Relaxed structures: Kr

Hydrostatic pressure was applied to Kr. The atoms and the lattice relaxed at each pressure.

Kr (Fm-3m), relaxed in BEEF-vdW (VASP):
{"group": "Fm-3m", "cell": {"a": 5.909}, "sites": [["Kr", "4a", 0, 0, 0]]}

Kr (Fm-3m), relaxed in r2SCAN+D4 (VASP):
{"group": "Fm-3m", "cell": {"a": 5.658}, "sites": [["Kr", "4a", 0, 0, 0]]}

Kr (Fm-3m), at 1.5 GPa, relaxed in HSE06+D3 (VASP):
{"group": "Fm-3m", "cell": {"a": 5.426}, "sites": [["Kr", "4a", 0, 0, 0]]}

Kr (Fm-3m), at 1.5 GPa, relaxed in rVV10 (VASP):
{"group": "Fm-3m", "cell": {"a": 5.245}, "sites": [["Kr", "4a", 0, 0, 0]]}

Kr (Fm-3m), at 1.5 GPa, relaxed in r2SCAN+D3(BJ) (our DFT code):
{"group": "Fm-3m", "cell": {"a": 5.3}, "sites": [["Kr", "4a", 0, 0, 0]]}

Kr (Fm-3m), at 1.5 GPa, relaxed in BEEF-vdW (VASP):
{"group": "Fm-3m", "cell": {"a": 5.531}, "sites": [["Kr", "4a", 0, 0, 0]]}

Kr (Fm-3m), at 1.5 GPa, relaxed in LDA (ABINIT):
{"group": "Fm-3m", "cell": {"a": 5.09}, "sites": [["Kr", "4a", 0, 0, 0]]}

Kr (Fm-3m), at 1.5 GPa, relaxed in r2SCAN+D4 (VASP):
{"group": "Fm-3m", "cell": {"a": 5.289}, "sites": [["Kr", "4a", 0, 0, 0]]}

Kr (Fm-3m), at 3 GPa, relaxed in HSE06+D3 (VASP):
{"group": "Fm-3m", "cell": {"a": 5.21}, "sites": [["Kr", "4a", 0, 0, 0]]}

Kr (Fm-3m), at 3 GPa, relaxed in rVV10 (VASP):
{"group": "Fm-3m", "cell": {"a": 5.103}, "sites": [["Kr", "4a", 0, 0, 0]]}

Kr (Fm-3m), at 3 GPa, relaxed in r2SCAN+D3(BJ) (our DFT code):
{"group": "Fm-3m", "cell": {"a": 5.131}, "sites": [["Kr", "4a", 0, 0, 0]]}

Kr (Fm-3m), at 3 GPa, relaxed in BEEF-vdW (VASP):
{"group": "Fm-3m", "cell": {"a": 5.335}, "sites": [["Kr", "4a", 0, 0, 0]]}

Kr (Fm-3m), at 3 GPa, relaxed in LDA (ABINIT):
{"group": "Fm-3m", "cell": {"a": 4.962}, "sites": [["Kr", "4a", 0, 0, 0]]}

Kr (Fm-3m), at 3 GPa, relaxed in r2SCAN+D4 (VASP):
{"group": "Fm-3m", "cell": {"a": 5.127}, "sites": [["Kr", "4a", 0, 0, 0]]}

Kr (Fm-3m), at 4.5 GPa, relaxed in HSE06+D3 (VASP):
{"group": "Fm-3m", "cell": {"a": 5.077}, "sites": [["Kr", "4a", 0, 0, 0]]}

Kr (Fm-3m), at 4.5 GPa, relaxed in BEEF-vdW (VASP):
{"group": "Fm-3m", "cell": {"a": 5.197}, "sites": [["Kr", "4a", 0, 0, 0]]}

Kr (Fm-3m), at 4.5 GPa, relaxed in LDA (ABINIT):
{"group": "Fm-3m", "cell": {"a": 4.872}, "sites": [["Kr", "4a", 0, 0, 0]]}

Kr (Fm-3m), at 4.5 GPa, relaxed in r2SCAN+D4 (VASP):
{"group": "Fm-3m", "cell": {"a": 5.018}, "sites": [["Kr", "4a", 0, 0, 0]]}
